Crystal record: Zr5Co4Ni (P4/mmm)

The starting structure is Materials Project mp-1215360.

Method
VASP relaxed the atoms and the lattice in PBE, with PBE PAW potentials (Co, Ni_pv, Zr_sv), a 520 eV cutoff, Gaussian smearing of 0.1 eV and 8×8×1 k-points along the computed cell's own vectors. The spins are collinear and spin–orbit coupling is left out, so no moment has an orbital part. An atom's moment is the part within a sphere round it, so the atoms' moments needn't add up to the cell's. In a test, such moments on V to Ni lay typically 0.2 to 0.4 μB from measured ordered moments. In a test, a search of spin orders like the one below ended with antiparallel spins for three in four known antiferromagnets, and with parallel ones for seven in eight ferromagnets.

Computing times, on virtual CPUs of a shared server
Method | k-points | Work | Runs | Total CPU time
PBE (VASP) | 8×8×1 | 1 cell of 20 atoms, relaxed | 9 | 7.9 h
A total includes any relaxation, mostly from another method's geometry, and further runs for band edges, spin states, other properties or references, whose cells and meshes can differ.

The PBE formation energy is against the pure elements, each relaxed by the same method, and has no fitted corrections. In a test on known compounds, such values lay typically 0.05 eV per atom from measured enthalpies, and over 0.18 in one case of ten. It doesn't show whether the crystal is stable against other compounds.

Structure
The crystal is tetragonal (P4/mmm). Its 20-atom cell in fractional coordinates:
a, b, c = 3.193, 3.193, 32.032 Å; α, β, γ = 90°, 90°, 90°
Co 0 0 0.101
Co 0 0 0.2003
Co 0 0 0.2997
Co 0 0 0.399
Co 0 0 0.601
Co 0 0 0.7003
Co 0 0 0.7997
Co 0 0 0.899
Ni 0 0 0
Ni 0 0 0.5
Zr 0.5 0.5 0.0503
Zr 0.5 0.5 0.1504
Zr 0.5 0.5 0.25
Zr 0.5 0.5 0.3496
Zr 0.5 0.5 0.4497
Zr 0.5 0.5 0.5503
Zr 0.5 0.5 0.6504
Zr 0.5 0.5 0.75
Zr 0.5 0.5 0.8496
Zr 0.5 0.5 0.9497

Spin moments in μB, in the same order of atoms:
PBE: 1.06 1.03 1.03 1.06 −1.06 −1.03 −1.03 −1.06 0.00 0.00 −0.04 −0.07 −0.06 −0.07 −0.04 0.04 0.07 0.06 0.07 0.04

Results
Property | Method and value
Net spin moment of the 20-atom cell | PBE gives 0.00 μB
Formation energy | PBE gives −0.320 eV/atom
Volume | PBE gives 16.33 Å³ per atom

In PBE the state given has antiparallel spins that cancel, and no gap or one of under 0.1 eV. Its spins started with sizes of 2.5 μB on Co. The cell was doubled to hold this order. The crystal was first relaxed from a start with parallel spins, and two other patterns of signs were then tried at that geometry. The lower lay 3 meV per atom of Co below the first state, so it was relaxed in its turn and is the one given. The first had parallel spins, with a net moment of 6.50 μB for this cell. So small a difference leaves the true order open. The relaxation kept the symmetry of the atoms and their starting spins. Any distortions of under 0.02 Å were then averaged out.